Relaxed structures: ScInAlN3

One point defect at a time was put into ScInAlN3: N vacancy (next to 3 Al and 3 In); Al vacancy; In-on-Al antisite. The perfect cell has 24 atoms. Its lattice was held, and the atoms relaxed.

A neutral N vacancy (next to 3 Al and 3 In) in ScInAlN3 (P3m1), 24-atom cell, relaxed in LDA (Quantum ESPRESSO):
{"group": "P3m1", "cell": {"a": 6.188, "c": 7.537}, "sites": [["Al", "1c", "2/3", "1/3", 0.669], ["Al", "3d", 0.1781, 0.3562, 0.6805], ["In", "1b", "1/3", "2/3", 0.3317], ["In", "3d", 0.3213, 0.1607, 0.3429], ["N", "1b", "1/3", "2/3", 0.8212], ["N", "1c", "2/3", "1/3", 0.1636], ["N", "3d", 0.0053, 0.5027, 0.526], ["N", "3d", 0.1666, 0.3333, 0.1498], ["N", "3d", 0.3288, 0.1644, 0.8071], ["Sc", "1a", 0, 0, 0.9815], ["Sc", "3d", 0.5016, 0.0031, 0.9957]]}

A neutral In-on-Al antisite in ScInAlN3 (P3m1), 24-atom cell, relaxed in LDA (Quantum ESPRESSO):
{"group": "P3m1", "cell": {"a": 6.188, "c": 7.537}, "sites": [["Al", "3d", 0.0013, 0.5007, 0.6714], ["In", "1a", 0, 0, 0.6724], ["In", "1c", "2/3", "1/3", 0.3332], ["In", "3d", 0.1673, 0.3345, 0.3361], ["N", "1a", 0, 0, 0.155], ["N", "1b", "1/3", "2/3", 0.5255], ["N", "1c", "2/3", "1/3", 0.821], ["N", "3d", 0.1747, 0.3494, 0.8261], ["N", "3d", 0.3493, 0.1746, 0.5185], ["N", "3d", 0.5004, 0.0008, 0.1561], ["Sc", "1b", "1/3", "2/3", 0.9946], ["Sc", "3d", 0.3351, 0.1676, 0.9913]]}
